Relaxed structures: PtPdTe2Se2

One point defect at a time was put into PtPdTe2Se2: Pt-on-Se antisite (next to 1 Pd and 2 Pt); Te-on-Pd antisite; Pt vacancy. The perfect cell has 24 atoms. Its lattice was held, and the atoms relaxed.

A neutral Pt-on-Se antisite (next to 1 Pd and 2 Pt) in PtPdTe2Se2 (Pm), 24-atom cell, relaxed in PBE (VASP):
24
Lattice="-5.063 0 6.8466 5.1089 0 6.8808 -5.0859 7.9124 -0.0171" pbc="T T T"
Pd 0.06 0 1.129
Se -3.782 5.899 2.276
Te -1.375 3.962 3.414
Te -1.235 0 3.471
Pt -4.967 5.922 4.535
Pt 0.119 1.99 4.552
Se -3.761 3.937 5.648
Se -3.82 0 5.666
Pt 1.717 0 5.707
Se 1.325 3.975 5.665
Te -1.186 1.916 6.83
Te 3.639 1.886 6.834
Te -6.271 5.997 6.813
Te -1.447 6.027 6.817
Pd 0.167 0 8.002
Pd -5.023 3.954 7.979
Pd 0.063 3.958 7.996
Se -3.759 2.013 9.14
Se 1.265 1.953 9.204
Se -3.821 5.959 9.187
Te -1.352 3.951 10.278
Te -1.615 0 10.593
Pt 0.004 1.966 11.439
Pt -5.082 5.946 11.422

A neutral Te-on-Pd antisite in PtPdTe2Se2 (Pm), 24-atom cell, relaxed in PBE (VASP):
24
Lattice="-5.063 0 6.8466 5.1089 0 6.8808 -5.0859 7.9124 -0.0171" pbc="T T T"
Te 0.145 0 1.126
Se -3.656 5.719 2.444
Te -1.39 3.944 3.463
Te -1.449 0 3.589
Pt 0.053 1.983 4.611
Pt -5.032 5.93 4.594
Se -3.606 0 5.428
Se -3.75 3.953 5.646
Se 1.371 0 5.706
Se 1.336 3.959 5.663
Te 3.663 2.118 6.776
Te -1.423 5.794 6.759
Te -1.327 1.974 6.872
Te -6.413 5.938 6.855
Pd 0.072 0 8.015
Pd 0.075 3.939 8.022
Pd -5.011 3.974 8.005
Se -3.777 5.933 9.146
Se 1.309 1.979 9.163
Se -3.633 2.194 9.307
Te -1.369 0 10.303
Te -1.368 3.969 10.327
Pt 0.065 1.982 11.394
Pt -5.021 5.93 11.377

A neutral Pt vacancy in PtPdTe2Se2 (Pm), 24-atom cell, relaxed in PBE (VASP):
23
Lattice="-5.063 0 6.8466 5.1089 0 6.8808 -5.0859 7.9124 -0.0171" pbc="T T T"
Pd 0.072 0.024 1.108
Se -3.83 5.925 2.297
Te -1.255 0.1 3.481
Te -1.255 3.856 3.481
Pt -5.058 5.923 4.569
Se -3.774 0.003 5.62
Se -3.774 3.953 5.62
Se 1.399 4.148 5.831
Se -3.687 7.721 5.814
Te 3.721 1.978 6.849
Te -6.486 5.852 6.834
Te -1.4 6.016 6.852
Te -1.45 1.978 7.017
Pd -4.991 3.932 7.954
Pd 0.056 3.968 8.037
Pd -5.03 7.901 8.02
Se -3.492 1.978 8.773
Se 1.384 1.978 9.234
Se -3.807 5.944 9.161
Te -1.357 3.979 10.294
Te -6.442 7.89 10.277
Pt 0.043 1.978 11.415
Pt -5.035 5.945 11.433
